Relaxed structures: La2RuAlO6

Biaxial strain was applied to La2RuAlO6 in the (001) plane. Positive strain is tensile. The atoms and the rest of the lattice relaxed, so that the only stress is the imposed one.

La2RuAlO6 (I4/m), -1% biaxial strain in the (001) plane, spin-polarized, relaxed in PBEsol (Quantum ESPRESSO):
{"group": "I4/m", "cell": {"a": 5.363, "c": 7.879}, "sites": [["Al", "2a", 0, 0, 0], ["La", "4d", 0, 0.5, 0.25], ["O", "4e", 0, 0, 0.2426], ["O", "8h", 0.1875, 0.2929, 0], ["Ru", "2b", 0, 0, 0.5]]}

La2RuAlO6 (I4/m), -0.5% biaxial strain in the (001) plane, spin-polarized, relaxed in PBEsol (Quantum ESPRESSO):
{"group": "I4/m", "cell": {"a": 5.39, "c": 7.846}, "sites": [["Al", "2a", 0, 0, 0], ["La", "4d", 0, 0.5, 0.25], ["O", "4e", 0, 0, 0.2423], ["O", "8h", 0.1884, 0.2924, 0], ["Ru", "2b", 0, 0, 0.5]]}

La2RuAlO6 (I4/m), +0.5% biaxial strain in the (001) plane, spin-polarized, relaxed in PBEsol (Quantum ESPRESSO):
{"group": "I4/m", "cell": {"a": 5.444, "c": 7.785}, "sites": [["Al", "2a", 0, 0, 0], ["La", "4d", 0, 0.5, 0.25], ["O", "4e", 0, 0, 0.2417], ["O", "8h", 0.1897, 0.2919, 0], ["Ru", "2b", 0, 0, 0.5]]}

La2RuAlO6 (I4/m), +1% biaxial strain in the (001) plane, spin-polarized, relaxed in PBEsol (Quantum ESPRESSO):
{"group": "I4/m", "cell": {"a": 5.471, "c": 7.755}, "sites": [["Al", "2a", 0, 0, 0], ["La", "4d", 0, 0.5, 0.25], ["O", "4e", 0, 0, 0.2415], ["O", "8h", 0.1901, 0.2918, 0], ["Ru", "2b", 0, 0, 0.5]]}

La2RuAlO6 (I4/m), +1% biaxial strain in the (001) plane, other dimensions held, spin-polarized, relaxed in PBEsol (Quantum ESPRESSO):
{"group": "I4/m", "cell": {"a": 5.471, "c": 7.815}, "sites": [["Al", "2a", 0, 0, 0], ["La", "4d", 0, 0.5, 0.25], ["O", "4e", 0, 0, 0.2419], ["O", "8h", 0.189, 0.2926, 0], ["Ru", "2b", 0, 0, 0.5]]}
